Relaxed structures: HfZr4Co5

In HfZr4Co5, one Zr atom in 16 (site 1 of 2) was replaced by Na or Ti. All runs used one cell of 40 atoms, in which the atoms and the lattice relaxed.

HfZr4Co5 (P4/mmm), spin-polarized, relaxed in PBEsol:
{"group": "P4/mmm", "cell": {"a": 3.143, "c": 15.627}, "sites": [["Co", "1d", 0.5, 0.5, 0.5], ["Co", "2h", 0.5, 0.5, 0.0972], ["Co", "2h", 0.5, 0.5, 0.2989], ["Hf", "1a", 0, 0, 0], ["Zr", "2g", 0, 0, 0.199], ["Zr", "2g", 0, 0, 0.3996]]}

HfZr4Co5 (P4/mmm), spin-polarized, relaxed in r2SCAN (doubtful):
{"group": "P4/mmm", "cell": {"a": 3.197, "c": 16.041}, "sites": [["Co", "1d", 0.5, 0.5, 0.5], ["Co", "2h", 0.5, 0.5, 0.0973], ["Co", "2h", 0.5, 0.5, 0.299], ["Hf", "1a", 0, 0, 0], ["Zr", "2g", 0, 0, 0.1987], ["Zr", "2g", 0, 0, 0.3996]]}

Na substituting for Zr (site 1 of 2) in HfZr4Co5 (P4/mmm), 1 in 16, spin-polarized, relaxed in PBEsol:
{"group": "I4mm", "cell": {"a": 6.285, "c": 31.23}, "sites": [["Co", "8c", 0.2365, 0.2365, 0.6515], ["Co", "8c", 0.2377, 0.2377, 0.5471], ["Co", "8c", 0.2454, 0.2454, 0.9516], ["Co", "8c", 0.2455, 0.2455, 0.2493], ["Co", "8c", 0.2499, 0.2499, 0.8506], ["Hf", "2a", 0, 0, 0.0036], ["Hf", "2a", 0, 0, 0.4984], ["Hf", "4b", 0, 0.5, 0.0003], ["Na", "2a", 0, 0, 0.0996], ["Zr", "2a", 0, 0, 0.1959], ["Zr", "2a", 0, 0, 0.2992], ["Zr", "2a", 0, 0, 0.3996], ["Zr", "2a", 0, 0, 0.5994], ["Zr", "2a", 0, 0, 0.7013], ["Zr", "2a", 0, 0, 0.801], ["Zr", "2a", 0, 0, 0.9015], ["Zr", "4b", 0, 0.5, 0.0996], ["Zr", "4b", 0, 0.5, 0.1995], ["Zr", "4b", 0, 0.5, 0.3], ["Zr", "4b", 0, 0.5, 0.4006]]}

Na substituting for Zr (site 1 of 2) in HfZr4Co5 (P4/mmm), 1 in 16, spin-polarized, relaxed in r2SCAN (doubtful):
{"group": "I4mm", "cell": {"a": 6.389, "c": 32.024}, "sites": [["Co", "8c", 0.2399, 0.2399, 0.6514], ["Co", "8c", 0.2404, 0.2404, 0.547], ["Co", "8c", 0.2477, 0.2477, 0.9511], ["Co", "8c", 0.2479, 0.2479, 0.25], ["Co", "8c", 0.2499, 0.2499, 0.3505], ["Hf", "2a", 0, 0, 0.0029], ["Hf", "2a", 0, 0, 0.4995], ["Hf", "4b", 0, 0.5, 0.0004], ["Na", "2a", 0, 0, 0.0995], ["Zr", "2a", 0, 0, 0.1966], ["Zr", "2a", 0, 0, 0.2993], ["Zr", "2a", 0, 0, 0.4003], ["Zr", "2a", 0, 0, 0.5993], ["Zr", "2a", 0, 0, 0.7002], ["Zr", "2a", 0, 0, 0.8005], ["Zr", "2a", 0, 0, 0.9015], ["Zr", "4b", 0, 0.5, 0.0994], ["Zr", "4b", 0, 0.5, 0.1994], ["Zr", "4b", 0, 0.5, 0.3001], ["Zr", "4b", 0, 0.5, 0.4007]]}

Ti substituting for Zr (site 1 of 2) in HfZr4Co5 (P4/mmm), 1 in 16, spin-polarized, relaxed in PBEsol:
{"group": "I4mm", "cell": {"a": 6.273, "c": 31.097}, "sites": [["Co", "8c", 0.2405, 0.2405, 0.1472], ["Co", "8c", 0.2437, 0.2437, 0.0505], ["Co", "8c", 0.2491, 0.2491, 0.4524], ["Co", "8c", 0.2493, 0.2493, 0.7491], ["Co", "8c", 0.2499, 0.2499, 0.3506], ["Hf", "2a", 0, 0, 0.0015], ["Hf", "2a", 0, 0, 0.5014], ["Hf", "4b", 0, 0.5, 0.0008], ["Ti", "2a", 0, 0, 0.0993], ["Zr", "2a", 0, 0, 0.1982], ["Zr", "2a", 0, 0, 0.2997], ["Zr", "2a", 0, 0, 0.4011], ["Zr", "2a", 0, 0, 0.6001], ["Zr", "2a", 0, 0, 0.6986], ["Zr", "2a", 0, 0, 0.7997], ["Zr", "2a", 0, 0, 0.9011], ["Zr", "4b", 0, 0.5, 0.0995], ["Zr", "4b", 0, 0.5, 0.1988], ["Zr", "4b", 0, 0.5, 0.2998], ["Zr", "4b", 0, 0.5, 0.4009]]}

Ti substituting for Zr (site 1 of 2) in HfZr4Co5 (P4/mmm), 1 in 16, spin-polarized, relaxed in r2SCAN (doubtful):
{"group": "I4mm", "cell": {"a": 6.374, "c": 31.975}, "sites": [["Co", "8c", 0.2441, 0.2441, 0.1479], ["Co", "8c", 0.2451, 0.2451, 0.0501], ["Co", "8c", 0.2497, 0.2497, 0.452], ["Co", "8c", 0.2497, 0.2497, 0.7494], ["Co", "8c", 0.25, 0.25, 0.3505], ["Hf", "2a", 0, 0, 0.0014], ["Hf", "2a", 0, 0, 0.501], ["Hf", "4b", 0, 0.5, 0.0005], ["Ti", "2a", 0, 0, 0.0992], ["Zr", "2a", 0, 0, 0.1983], ["Zr", "2a", 0, 0, 0.2998], ["Zr", "2a", 0, 0, 0.401], ["Zr", "2a", 0, 0, 0.5996], ["Zr", "2a", 0, 0, 0.6989], ["Zr", "2a", 0, 0, 0.7999], ["Zr", "2a", 0, 0, 0.9011], ["Zr", "4b", 0, 0.5, 0.0993], ["Zr", "4b", 0, 0.5, 0.1993], ["Zr", "4b", 0, 0.5, 0.3], ["Zr", "4b", 0, 0.5, 0.4009]]}
